Relaxed structures: Ca2PtGe2

One point defect at a time was put into Ca2PtGe2: Ca vacancy (11-fold site); Ge vacancy (4-fold site); Ge-on-Pt antisite. The perfect cell has 30 atoms. Its lattice was held, and the atoms relaxed.

Ca2PtGe2 (C2/m), relaxed in r2SCAN:
{"group": "C2/m", "cell": {"a": 10.676, "b": 4.377, "c": 10.523, "beta": 118.13}, "sites": [["Ca", "4i", 0.0073, 0, 0.327], ["Ca", "4i", 0.1888, 0, 0.1111], ["Ge", "4i", 0.0151, 0.5, 0.8861], ["Ge", "4i", 0.1476, 0.5, 0.5551], ["Pt", "4i", 0.2277, 0.5, 0.3453]]}

Ca2PtGe2 (C2/m), relaxed in PBEsol:
{"group": "C2/m", "cell": {"a": 10.594, "b": 4.354, "c": 10.417, "beta": 118.05}, "sites": [["Ca", "4i", 0.0059, 0, 0.3266], ["Ca", "4i", 0.1888, 0, 0.1113], ["Ge", "4i", 0.0157, 0.5, 0.8855], ["Ge", "4i", 0.1473, 0.5, 0.5542], ["Pt", "4i", 0.2268, 0.5, 0.3456]]}

A neutral Ca vacancy (11-fold site) in Ca2PtGe2 (C2/m), 30-atom cell, relaxed in r2SCAN:
29
Lattice="5.3378 -6.5654 -0.0042 -5.3378 -6.5654 0.0042 4.9545 0 -9.2836" pbc="T T T"
Ge 4.261 -10.913 -8.22
Ca 6.485 -8.66 -8.207
Ca 1.027 -6.565 -8.216
Ge 4.207 -6.565 -8.226
Ca 6.485 -4.471 -8.207
Ge 4.261 -2.218 -8.22
Ca 3.381 -8.751 -6.253
Ca 3.381 -4.38 -6.253
Pt 0.316 -8.782 -6.091
Pt 0.316 -4.349 -6.091
Pt 5.571 -6.565 -6.009
Ge 1.16 -10.957 -5.157
Ge 1.052 -6.565 -5.162
Ge 1.16 -2.174 -5.157
Ge 3.81 -11.01 -4.202
Ge 3.81 -2.121 -4.202
Ge 3.761 -6.565 -4.108
Pt 4.63 -8.771 -3.221
Pt -0.683 -6.565 -3.17
Pt 4.63 -4.36 -3.221
Ca 6.931 -6.565 -3.076
Ca 1.566 -8.758 -3.041
Ca 1.566 -4.372 -3.041
Ge 0.737 -10.918 -1.051
Ge 0.737 -2.212 -1.051
Ca -1.464 -8.761 -1.036
Ge 0.733 -6.565 -1.042
Ca 3.894 -6.565 -1.038
Ca -1.464 -4.37 -1.036

A neutral Ca vacancy (11-fold site) in Ca2PtGe2 (C2/m), 30-atom cell, relaxed in PBEsol:
29
Lattice="5.2972 -6.5313 0.0033 -5.2972 -6.5313 -0.0033 4.9039 0 -9.191" pbc="T T T"
Ge 4.204 -10.865 -8.128
Ca 6.419 -8.618 -8.123
Ca 1.013 -6.531 -8.142
Ge 4.157 -6.531 -8.138
Ca 6.419 -4.445 -8.123
Ge 4.204 -2.198 -8.128
Ca 3.34 -8.704 -6.193
Ca 3.34 -4.358 -6.193
Pt 0.302 -8.737 -6.032
Pt 0.302 -4.326 -6.032
Pt 5.518 -6.531 -5.946
Ge 1.151 -10.904 -5.099
Ge 1.05 -6.531 -5.105
Ge 1.151 -2.159 -5.099
Ge 3.771 -10.955 -4.167
Ge 3.771 -2.107 -4.167
Ge 3.712 -6.531 -4.07
Pt 4.6 -8.727 -3.194
Pt 4.6 -4.336 -3.194
Pt -0.676 -6.531 -3.138
Ca 1.558 -8.714 -3.007
Ca 6.88 -6.531 -3.029
Ca 1.558 -4.349 -3.007
Ge 0.734 -10.864 -1.047
Ca -1.457 -8.719 -1.029
Ge 0.733 -6.531 -1.035
Ca 3.86 -6.531 -1.026
Ca -1.457 -4.344 -1.029
Ge 0.734 -2.199 -1.047

A neutral Ge vacancy (4-fold site) in Ca2PtGe2 (C2/m), 30-atom cell, relaxed in r2SCAN:
29
Lattice="5.3378 -6.5654 -0.0042 -5.3378 -6.5654 0.0042 4.9545 0 -9.2836" pbc="T T T"
Ge 4.224 -10.972 -8.269
Ca 6.431 -8.729 -8.255
Ca 6.431 -4.402 -8.255
Ge 4.224 -2.159 -8.269
Ge 4.228 -6.565 -8.2
Ca 1.066 -6.565 -8.146
Ca 3.374 -8.738 -6.252
Ca 3.374 -4.392 -6.252
Ca -1.847 -6.565 -6.19
Pt 0.209 -8.96 -6.11
Pt 5.733 -6.565 -6.083
Pt 0.209 -4.171 -6.11
Ge 1.237 -10.984 -5.119
Ge 1.237 -2.147 -5.119
Ge 3.911 -6.565 -4.152
Ge 3.824 -10.954 -4.124
Ge 3.824 -2.177 -4.124
Pt 4.643 -8.756 -3.199
Ca 1.504 -8.648 -3.153
Ca 1.504 -4.483 -3.153
Pt 4.643 -4.374 -3.199
Pt -0.824 -6.565 -3.092
Ca 6.923 -6.565 -2.999
Ge 0.743 -10.926 -1.064
Ca 3.869 -6.565 -1.07
Ge 0.743 -2.205 -1.064
Ca -1.485 -8.793 -1.018
Ge 0.679 -6.565 -1.049
Ca -1.485 -4.338 -1.018

A neutral Ge vacancy (4-fold site) in Ca2PtGe2 (C2/m), 30-atom cell, relaxed in PBEsol:
29
Lattice="5.2972 -6.5313 0.0033 -5.2972 -6.5313 -0.0033 4.9039 0 -9.191" pbc="T T T"
Ge 4.17 -10.913 -8.183
Ca 6.369 -8.69 -8.168
Ca 6.369 -4.373 -8.168
Ge 4.17 -2.149 -8.183
Ge 4.179 -6.531 -8.115
Ca 1.048 -6.531 -8.046
Ca 3.332 -8.7 -6.193
Ca 3.332 -4.363 -6.193
Ca -1.856 -6.531 -6.141
Pt 0.194 -8.891 -6.044
Pt 5.671 -6.531 -6.023
Pt 0.194 -4.171 -6.044
Ge 1.217 -10.925 -5.063
Ge 1.217 -2.138 -5.063
Ge 3.78 -10.898 -4.081
Ge 3.872 -6.531 -4.115
Ge 3.78 -2.164 -4.081
Pt 4.619 -8.716 -3.173
Pt 4.619 -4.347 -3.173
Ca 1.5 -8.592 -3.125
Pt -0.811 -6.531 -3.075
Ca 1.5 -4.47 -3.125
Ca 1.579 0 -2.959
Ge 0.746 -10.866 -1.059
Ca 3.839 -6.531 -1.054
Ge 0.746 -2.197 -1.059
Ca -1.476 -8.743 -1.011
Ge 0.686 -6.531 -1.042
Ca -1.476 -4.32 -1.011

A neutral Ge-on-Pt antisite in Ca2PtGe2 (C2/m), 30-atom cell, relaxed in r2SCAN:
30
Lattice="5.3378 -6.5654 -0.0042 -5.3378 -6.5654 0.0042 4.9545 0 -9.2836" pbc="T T T"
Ge 4.256 -10.944 -8.239
Ca 6.42 -8.758 -8.249
Ca 1.079 -6.565 -8.232
Ge 4.191 -6.565 -8.215
Ca 6.42 -4.372 -8.249
Ge 4.256 -2.187 -8.239
Ca 3.399 -8.739 -6.266
Ca -1.92 -6.565 -6.273
Ca 3.399 -4.392 -6.266
Pt 0.341 -8.785 -6.078
Pt 5.662 -6.565 -6.114
Pt 0.341 -4.346 -6.078
Ge 1.141 -10.969 -5.147
Ge 1.142 -6.565 -5.134
Ge 1.141 -2.162 -5.147
Ge 3.751 -10.874 -4.174
Ge 3.751 -2.256 -4.174
Ge 3.79 -6.565 -4.122
Pt 4.616 -8.765 -3.189
Ge -0.624 -6.565 -3.165
Pt 4.616 -4.366 -3.189
Ca 1.564 -8.776 -3.05
Ca 6.834 -6.565 -3.063
Ca 1.564 -4.355 -3.05
Ge 0.758 -10.949 -1.062
Ge 0.758 -2.182 -1.062
Ca -1.473 -8.812 -0.997
Ge 0.719 -6.565 -0.987
Ca 3.9 -6.565 -1.044
Ca -1.473 -4.319 -0.997

A neutral Ge-on-Pt antisite in Ca2PtGe2 (C2/m), 30-atom cell, relaxed in PBEsol:
30
Lattice="5.2972 -6.5313 0.0033 -5.2972 -6.5313 -0.0033 4.9039 0 -9.191" pbc="T T T"
Ge 4.202 -10.887 -8.151
Ca 6.36 -8.715 -8.164
Ca 1.06 -6.531 -8.161
Ca 6.36 -4.348 -8.164
Ge 4.202 -2.176 -8.151
Ge 4.138 -6.531 -8.127
Ca 3.354 -8.697 -6.207
Ca -1.928 -6.531 -6.221
Ca 3.354 -4.366 -6.207
Pt 0.317 -8.732 -6.019
Pt 5.599 -6.531 -6.047
Pt 0.317 -4.331 -6.019
Ge 1.123 -10.908 -5.091
Ge 1.141 -6.531 -5.092
Ge 1.123 -2.155 -5.091
Ge 3.717 -10.824 -4.135
Ge 3.759 -6.531 -4.087
Ge 3.717 -2.239 -4.135
Pt 4.588 -8.719 -3.156
Pt 4.588 -4.344 -3.156
Ge -0.628 -6.531 -3.132
Ca 1.556 -8.722 -3.015
Ca 6.792 -6.531 -3.022
Ca 1.556 -4.341 -3.015
Ge 0.759 -10.889 -1.059
Ge 0.759 -2.173 -1.059
Ca -1.463 -8.764 -0.99
Ge 0.729 -6.531 -0.971
Ca 3.868 -6.531 -1.029
Ca -1.463 -4.299 -0.99
